Crystal record: FePtAl2 (P4/mmm)

This crystal was derived from FeNiAl2 (P4/mmm) by replacing Ni by Pt.

How was it computed?
We optimised the atoms and lattice with plane-wave PBEsol in our DFT code, keeping the symmetry. For comparison we relaxed it with the hybrid HSE06 (our DFT code), the machine-learned potential SevenNet-0 and r2SCAN (our DFT code).

Computing times, on virtual CPUs of a shared AMD EPYC server
Method | k-points | One run
PBEsol (our DFT code) | 13×13×7 | 14 s on 1 CPU
r2SCAN (our DFT code) | 13×13×7 | 15 s on 1 CPU
r2SCAN-L (VASP) | 13×13×7 | not given
HSE12s (our DFT code) | 11×11×6 | 29 s on 4 CPUs
HSE06 (our DFT code) | 11×11×6 | 28 s on 4 CPUs
RPA@PBEsol (VASP) | n/a | not given
SevenNet-0 | n/a | under 1 s on 1 CPU
One run is the wall time to compute the 4-atom cell from scratch, at fixed geometry with those k-points, plus any analysis of its bands, orbitals and charges, which differs between methods. The RPA's time for a cell covers about twenty starts of its program, on the primitive cell and several k-meshes, which count as one run.

The properties listed below are for a state with no moment on Fe. The Fermi velocity is from interpolated bands, which at times puts it 10 to 20% too low. HSE06 tends to make a metal's bands too wide and its moments too large, so a GGA is often nearer to measurement. The density of states is a broadened average over interpolated bands, and can be 20% or more from the value at the Fermi level itself.

Where are the atoms?
{"space_group": "P4/mmm (No. 123)", "abc_angstrom": [2.951, 2.951, 5.835], "angles": [90, 90, 90], "sites": [["Al", "2g", 0, 0, 0.2762], ["Fe", "1d", 0.5, 0.5, 0.5], ["Pt", "1c", 0.5, 0.5, 0]]}

What does the calculation predict?
Property | PBEsol | HSE06 | SevenNet-0 | r2SCAN
Formation energy (eV/atom) | −0.722 | −0.579 | −0.775 | −0.644
Volume per atom (Å³) | 12.71 | 12.64 | 12.98 | 12.76
Bulk modulus (GPa) | 201 | 206 | 188 | 204
Density of states at E_F (states/eV per atom) | 0.25 | 0.17 | n/a | 0.20
Shear modulus (GPa) | 94 | 105 | 51 | 101
Debye temperature from elasticity (K) | 437 | 461 | 328 | 452
Highest phonon at Γ (cm⁻¹) | 451 | 475 | 366 | 462
Mean Fermi velocity (10⁵ m/s) | 5.1 | 7.1 | n/a | 6.2

It has no band gap in PBEsol, and the states at the Fermi level are mainly Fe d and Pt d. It has none in HSE12s or HSE06 either. The force field EAM disagrees on the volume per atom, giving 13.97 Å³.

What is known of its stability?
At 0 K, PBEsol finds no imaginary vibration at the zone centre. The RPA's numerical error is about 5 meV per atom in a crystal with a clear gap and 15 in one without (40 in a magnetic metal), or at times three times that, so it doesn't resolve smaller differences. Its formation energies count from magnetic elements whose own energies can be 0.1 to 0.2 eV per atom off. In RPA@PBEsol (VASP), at the PBEsol geometry and so with some strain energy, this crystal's formation energy from the elements is −0.676 eV/atom.